Relaxed structures: SnSi4Ge5

In SnSi4Ge5, a fraction x of the Ge atoms was replaced by C. Every composition used one cell of 10 atoms with 5 of these sites, and the atoms and the lattice relaxed.

SnSi4Ge5 (Imm2), relaxed in r2SCAN+SOC:
{"group": "Imm2", "cell": {"a": 3.994, "b": 19.997, "c": 5.658}, "sites": [["Ge", "2b", 0, 0.5, 0.2114], ["Ge", "4d", 0, 0.1086, 0.2601], ["Ge", "4d", 0, 0.3003, 0.2581], ["Si", "4d", 0, 0.2036, 0.002], ["Si", "4d", 0, 0.3963, 0.9995], ["Sn", "2a", 0, 0, 0.9993]]}

SnSi4Ge5 (Imm2), relaxed in HSE06:
{"group": "Imm2", "cell": {"a": 3.998, "b": 20.013, "c": 5.662}, "sites": [["Ge", "2b", 0, 0.5, 0.788], ["Ge", "4d", 0, 0.1085, 0.7401], ["Ge", "4d", 0, 0.3003, 0.7419], ["Si", "4d", 0, 0.2036, 0.9981], ["Si", "4d", 0, 0.3963, 0.0006], ["Sn", "2a", 0, 0, 0.0006]]}

SnSi4Ge5 (Imm2), relaxed in HISS:
{"group": "Imm2", "cell": {"a": 3.975, "b": 19.898, "c": 5.629}, "sites": [["Ge", "2b", 0, 0.5, 0.7871], ["Ge", "4d", 0, 0.1083, 0.7402], ["Ge", "4d", 0, 0.3003, 0.7422], ["Si", "4d", 0, 0.2035, 0.9981], ["Si", "4d", 0, 0.3964, 0.0006], ["Sn", "2a", 0, 0, 0.0005]]}

SnSi4Ge3C2 (Imm2), relaxed in HSE06:
{"group": "Imm2", "cell": {"a": 3.532, "b": 18.463, "c": 5.287}, "sites": [["C", "4d", 0, 0.1044, 0.7392], ["Ge", "2b", 0, 0.5, 0.8082], ["Ge", "4d", 0, 0.3004, 0.743], ["Si", "4d", 0, 0.1861, 0.9575], ["Si", "4d", 0, 0.3934, 0.0554], ["Sn", "2a", 0, 0, 0.9515]]}

SnSi4Ge3C2 (Imm2), relaxed in HISS:
{"group": "Imm2", "cell": {"a": 3.518, "b": 18.356, "c": 5.256}, "sites": [["C", "4d", 0, 0.1042, 0.7399], ["Ge", "2b", 0, 0.5, 0.8071], ["Ge", "4d", 0, 0.3005, 0.7426], ["Si", "4d", 0, 0.1862, 0.9583], ["Si", "4d", 0, 0.3935, 0.0546], ["Sn", "2a", 0, 0, 0.9521]]}

SnSi4Ge2C3 (Cm), relaxed in r2SCAN:
{"group": "Cm", "cell": {"a": 17.884, "b": 3.469, "c": 5.05, "beta": 105.26}, "sites": [["C", "2a", 0.0006, 0.5, 0.3051], ["C", "2a", 0.1996, 0.5, 0.4407], ["C", "2a", 0.3924, 0.5, 0.6221], ["Ge", "2a", 0.1037, 0, 0.8477], ["Ge", "2a", 0.3061, 0, 0.0426], ["Si", "2a", 0.1033, 0.5, 0.5517], ["Si", "2a", 0.2031, 0, 0.2457], ["Si", "2a", 0.2964, 0.5, 0.7297], ["Si", "2a", 0.4109, 0, 0.44], ["Sn", "2a", 0.484, 0.5, 0.0246]]}

SnSi4Ge2C3 (Cm), relaxed in PBEsol:
{"group": "Cm", "cell": {"a": 17.81, "b": 3.394, "c": 5.112, "beta": 105.17}, "sites": [["C", "2a", 0.0009, 0.5, 0.3075], ["C", "2a", 0.1994, 0.5, 0.4383], ["C", "2a", 0.3924, 0.5, 0.6214], ["Ge", "2a", 0.1038, 0, 0.8525], ["Ge", "2a", 0.3072, 0, 0.0475], ["Si", "2a", 0.1032, 0.5, 0.5439], ["Si", "2a", 0.2034, 0, 0.2485], ["Si", "2a", 0.2957, 0.5, 0.7206], ["Si", "2a", 0.4118, 0, 0.4459], ["Sn", "2a", 0.4821, 0.5, 0.0238]]}

SnSi4Ge2C3 (Cm), relaxed in r2SCAN+SOC:
{"group": "Cm", "cell": {"a": 17.883, "b": 3.469, "c": 5.05, "beta": 105.26}, "sites": [["C", "2a", 0.0006, 0.5, 0.3051], ["C", "2a", 0.1996, 0.5, 0.4408], ["C", "2a", 0.3924, 0.5, 0.6221], ["Ge", "2a", 0.1037, 0, 0.8477], ["Ge", "2a", 0.3061, 0, 0.0427], ["Si", "2a", 0.1033, 0.5, 0.5517], ["Si", "2a", 0.2031, 0, 0.2457], ["Si", "2a", 0.2964, 0.5, 0.7297], ["Si", "2a", 0.4109, 0, 0.44], ["Sn", "2a", 0.484, 0.5, 0.0246]]}

SnSi4Ge2C3 (Cm), relaxed in HSE06:
{"group": "Cm", "cell": {"a": 17.852, "b": 3.467, "c": 5.04, "beta": 105.29}, "sites": [["C", "2a", 0.0005, 0.5, 0.3035], ["C", "2a", 0.1996, 0.5, 0.4404], ["C", "2a", 0.3928, 0.5, 0.6231], ["Ge", "2a", 0.1034, 0, 0.8469], ["Ge", "2a", 0.3063, 0, 0.0424], ["Si", "2a", 0.1034, 0.5, 0.5514], ["Si", "2a", 0.203, 0, 0.2461], ["Si", "2a", 0.2964, 0.5, 0.7295], ["Si", "2a", 0.4112, 0, 0.4411], ["Sn", "2a", 0.4836, 0.5, 0.0255]]}

SnSi4Ge2C3 (Cm), relaxed in HISS:
{"group": "Cm", "cell": {"a": 17.776, "b": 3.453, "c": 5.008, "beta": 105.32}, "sites": [["C", "2a", 0.0003, 0.5, 0.302], ["C", "2a", 0.1996, 0.5, 0.4405], ["C", "2a", 0.3931, 0.5, 0.6246], ["Ge", "2a", 0.1033, 0, 0.8464], ["Ge", "2a", 0.306, 0, 0.0426], ["Si", "2a", 0.1033, 0.5, 0.552], ["Si", "2a", 0.2029, 0, 0.2454], ["Si", "2a", 0.2965, 0.5, 0.7306], ["Si", "2a", 0.4111, 0, 0.4405], ["Sn", "2a", 0.4841, 0.5, 0.0254]]}

SnSi4GeC4 (Cm), relaxed in HSE06:
{"group": "Cm", "cell": {"a": 17.361, "b": 3.24, "c": 4.783, "beta": 105.47}, "sites": [["C", "2a", 0.102, 0, 0.3729], ["C", "2a", 0.3106, 0, 0.5705], ["C", "2a", 0.3947, 0.5, 0.1518], ["C", "2a", 0.4919, 0, 0.6782], ["Ge", "2a", 0.1988, 0.5, 0.9545], ["Si", "2a", 0.086, 0.5, 0.5633], ["Si", "2a", 0.2054, 0, 0.3038], ["Si", "2a", 0.3142, 0.5, 0.7973], ["Si", "2a", 0.3959, 0, 0.3779], ["Sn", "2a", 0.0005, 0, 0.9798]]}

SnSi4GeC4 (Cm), relaxed in HISS:
{"group": "Cm", "cell": {"a": 17.231, "b": 3.27, "c": 4.728, "beta": 105.5}, "sites": [["C", "2a", 0.1018, 0, 0.373], ["C", "2a", 0.3098, 0, 0.5698], ["C", "2a", 0.3953, 0.5, 0.1527], ["C", "2a", 0.4923, 0, 0.6815], ["Ge", "2a", 0.1991, 0.5, 0.9594], ["Si", "2a", 0.0871, 0.5, 0.5662], ["Si", "2a", 0.2049, 0, 0.2929], ["Si", "2a", 0.3134, 0.5, 0.7973], ["Si", "2a", 0.3957, 0, 0.3789], ["Sn", "2a", 0.0006, 0, 0.9783]]}

SnSi4C5 (Imm2), relaxed in r2SCAN+SOC:
{"group": "Imm2", "cell": {"a": 3.166, "b": 15.908, "c": 4.49}, "sites": [["C", "2b", 0, 0.5, 0.8114], ["C", "4d", 0, 0.1122, 0.733], ["C", "4d", 0, 0.3002, 0.7398], ["Si", "4d", 0, 0.2038, 0.9951], ["Si", "4d", 0, 0.3949, 0.0006], ["Sn", "2a", 0, 0, 0.0014]]}

SnSi4C5 (Imm2), relaxed in HISS:
{"group": "Imm2", "cell": {"a": 3.145, "b": 15.79, "c": 4.457}, "sites": [["C", "2b", 0, 0.5, 0.191], ["C", "4d", 0, 0.1117, 0.2661], ["C", "4d", 0, 0.3002, 0.2601], ["Si", "4d", 0, 0.2037, 0.0048], ["Si", "4d", 0, 0.395, 0.9993], ["Sn", "2a", 0, 0, 0.9985]]}
